Relaxed structures: BN

The amount of C in BN was varied, by putting it in place of one N atom (site 2 of 2) in cells of 48, 28 and 16 atoms. In each cell the atoms and the lattice relaxed.

C substituting for N (site 2 of 2) in BN (P-6m2), 4.17% C, spin-polarized, relaxed in rev-vdW-DF2 (VASP):
{"group": "R32", "cell": {"a": 8.725, "c": 19.39}, "sites": [["B", "9d", 0, 0.1732, 0], ["B", "9d", 0, 0.6672, 0], ["B", "9e", 0, "1/3", 0.5], ["B", "9e", 0, 0.8333, 0.5], ["B", "18f", 0, 0.8334, 0.8333], ["B", "18f", 0.0017, 0.1663, 0.3333], ["C", "3a", 0, 0, 0], ["N", "6c", 0, 0, 0.3333], ["N", "9d", 0, 0.5012, 0], ["N", "9e", 0, 0.1667, 0.5], ["N", "9e", 0, 0.6666, 0.5], ["N", "18f", 0, 0.1667, 0.1668], ["N", "18f", 0.0036, 0.5009, 0.3333]]}

C substituting for N (site 2 of 2) in BN (P-6m2), 7.14% C, spin-polarized, relaxed in rev-vdW-DF2 (VASP):
{"group": "P-6", "cell": {"a": 6.679, "c": 6.456}, "sites": [["B", "1b", 0, 0, 0.5], ["B", "1c", "1/3", "2/3", 0], ["B", "3j", 0.0476, 0.8095, 0], ["B", "3j", 0.4762, 0.0953, 0], ["B", "3k", 0.1409, 0.4299, 0.5], ["B", "3k", 0.4196, 0.2834, 0.5], ["C", "1f", "2/3", "1/3", 0.5], ["N", "1a", 0, 0, 0], ["N", "3j", 0.1428, 0.4286, 0], ["N", "3j", 0.4285, 0.2857, 0], ["N", "3k", 0.0991, 0.6241, 0.5], ["N", "3k", 0.2351, 0.0454, 0.5]]}

C substituting for N (site 2 of 2) in BN (P-6m2), 12.5% C, spin-polarized, relaxed in rev-vdW-DF2 (VASP):
{"group": "P-6m2", "cell": {"a": 5.071, "c": 6.448}, "sites": [["B", "1c", "1/3", "2/3", 0], ["B", "1f", "2/3", "1/3", 0.5], ["B", "3j", 0.3332, 0.1666, 0], ["B", "3k", 0.1705, 0.341, 0.5], ["C", "1b", 0, 0, 0.5], ["N", "1e", "2/3", "1/3", 0], ["N", "3j", 0.1667, 0.3334, 0], ["N", "3k", 0.0014, 0.5007, 0.5]]}

C substituting for N (site 2 of 2) in BN (P-6m2), 12.5% C, spin-polarized, relaxed in LDA (GPAW):
{"group": "P-6m2", "cell": {"a": 5.025, "c": 6.305}, "sites": [["B", "1c", "1/3", "2/3", 0], ["B", "1f", "2/3", "1/3", 0.5], ["B", "3j", 0.3331, 0.1666, 0], ["B", "3k", 0.1704, 0.3407, 0.5], ["C", "1b", 0, 0, 0.5], ["N", "1e", "2/3", "1/3", 0], ["N", "3j", 0.1667, 0.3334, 0], ["N", "3k", 0.0012, 0.5006, 0.5]]}
